Relaxed structures: MgHgZnTe3

One point defect at a time was put into MgHgZnTe3: Mg-on-Zn antisite; Hg-on-Zn antisite. The perfect cell has 24 atoms. Its lattice was held, and the atoms relaxed.

A neutral Mg-on-Zn antisite in MgHgZnTe3 (P3m1), 24-atom cell, relaxed in PBEsol:
{"group": "P3m1", "cell": {"a": 8.972, "c": 10.973}, "sites": [["Hg", "1c", "2/3", "1/3", 0.4892], ["Hg", "3d", 0.1677, 0.3354, 0.5005], ["Mg", "1a", 0, 0, 0.1623], ["Mg", "1b", "1/3", "2/3", 0.8412], ["Mg", "3d", 0.3376, 0.1688, 0.8366], ["Te", "1a", 0, 0, 0.4137], ["Te", "1b", "1/3", "2/3", 0.0952], ["Te", "1c", "2/3", "1/3", 0.745], ["Te", "3d", 0.0023, 0.5012, 0.4034], ["Te", "3d", 0.167, 0.3339, 0.7555], ["Te", "3d", 0.3458, 0.1729, 0.0906], ["Zn", "3d", 0.0004, 0.5002, 0.1645]]}

A neutral Hg-on-Zn antisite in MgHgZnTe3 (P3m1), 24-atom cell, relaxed in PBEsol:
{"group": "P3m1", "cell": {"a": 8.972, "c": 10.973}, "sites": [["Hg", "1a", 0, 0, 0.1594], ["Hg", "1c", "2/3", "1/3", 0.4888], ["Hg", "3d", 0.1677, 0.3353, 0.501], ["Mg", "1b", "1/3", "2/3", 0.8419], ["Mg", "3d", 0.3374, 0.1687, 0.8357], ["Te", "1a", 0, 0, 0.4151], ["Te", "1b", "1/3", "2/3", 0.0956], ["Te", "1c", "2/3", "1/3", 0.7445], ["Te", "3d", 0.0026, 0.5013, 0.4038], ["Te", "3d", 0.1672, 0.3344, 0.7561], ["Te", "3d", 0.3495, 0.1747, 0.0895], ["Zn", "3d", 0.0015, 0.5007, 0.1654]]}
